Relaxed structures: LaFe3Ge2

In LaFe3Ge2, the spins of the Fe atoms were started parallel, alternating in sign from one plane of Fe to the next, or absent. Indices refer to the conventional cell of the ordered crystal (P63/mmc). The atoms, the lattice and the sizes of the moments relaxed in each state.

LaFe3Ge2 (P63/mmc), spins ferromagnetic, relaxed in PBEsol (GPAW):
{"group": "P6_3/mmc", "cell": {"a": 4.009, "c": 13.952}, "sites": [["Fe", "2a", 0, 0, 0], ["Fe", "4f", "1/3", "2/3", 0.0611], ["Ge", "4f", "1/3", "2/3", 0.6083], ["La", "2b", 0, 0, 0.25]]}

LaFe3Ge2 (P63/mmc), spins ferromagnetic, relaxed in vdW-DF2 (VASP):
{"group": "P6_3/mmc", "cell": {"a": 4.167, "c": 14.548}, "sites": [["Fe", "2a", 0, 0, 0], ["Fe", "4f", "1/3", "2/3", 0.063], ["Ge", "4f", "1/3", "2/3", 0.6074], ["La", "2b", 0, 0, 0.25]]}

LaFe3Ge2 (P63/mmc), no spin, relaxed in r2SCAN (VASP):
{"group": "P6_3/mmc", "cell": {"a": 3.977, "c": 14.103}, "sites": [["Fe", "2a", 0, 0, 0], ["Fe", "4f", "1/3", "2/3", 0.0561], ["Ge", "4f", "1/3", "2/3", 0.6073], ["La", "2b", 0, 0, 0.25]]}

LaFe3Ge2 (P63/mmc), no spin, relaxed in PBEsol (GPAW):
{"group": "P6_3/mmc", "cell": {"a": 3.973, "c": 13.919}, "sites": [["Fe", "2a", 0, 0, 0], ["Fe", "4f", "1/3", "2/3", 0.0572], ["Ge", "4f", "1/3", "2/3", 0.6092], ["La", "2b", 0, 0, 0.25]]}

LaFe3Ge2 (P63/mmc), no spin, relaxed in vdW-DF2 (VASP):
{"group": "P6_3/mmc", "cell": {"a": 4.116, "c": 14.424}, "sites": [["Fe", "2a", 0, 0, 0], ["Fe", "4f", "1/3", "2/3", 0.0565], ["Ge", "4f", "1/3", "2/3", 0.6089], ["La", "2b", 0, 0, 0.25]]}
